Computed properties of V2Cu5Ni (P-4m2)

This crystal was built from VNi3 (I4/mmm) by replacing 83.3% of the Ni by Cu in an ordered pattern.

Structure relaxed by r2SCAN in the program VASP. Relaxed separately: the machine-learned potential SevenNet-l3i5.

Computing times, on virtual CPUs of a shared Intel Xeon server
Method | k-points | One run
r2SCAN (VASP) | 10×10×8 | not given
r2SCAN (GPAW) | 10×10×8 | 4.7 min on 8 CPUs
TM (VASP) | 10×10×8 | not given
SevenNet-l3i5 | n/a | 1.2 s on 1 CPU
One run is the wall time to compute the 8-atom cell from scratch, at fixed geometry with those k-points, plus any analysis of its bands, orbitals and charges, which differs between methods.

The cell's proportions changed by 45% as it relaxed. A machine-learned potential finds that this structure, once disturbed, distorts and gains at least 13 meV per atom. The properties listed below are for a state with no moment on Ni. The density of states is a broadened average over interpolated bands, and can be 20% or more from the value at the Fermi level itself.

The crystal is tetragonal, P-4m2 (No. 115), with a = 4.051 Å, c = 5.742 Å. Its sites are V 2g (0, 1/2, 0.261); Cu 2g (1/2, 0, 0.248), 1c (1/2, 1/2, 1/2), 1a (0, 0, 0), 1b (1/2, 1/2, 0); Ni 1d (0, 0, 1/2).

Property | r2SCAN | SevenNet-l3i5
Formation energy (eV/atom) | 0.116 | 0.112
Volume per atom (Å³) | 11.78 | 12.26
Density of states within 0.4 eV of E_F (states/eV per atom) | 0.74 | n/a

It has no band gap in r2SCAN, and the states at the Fermi level are mainly V d and Cu d.

At 0 K, SevenNet-l3i5 finds a vibration that is very soft or unstable. In r2SCAN it is unstable against its elements.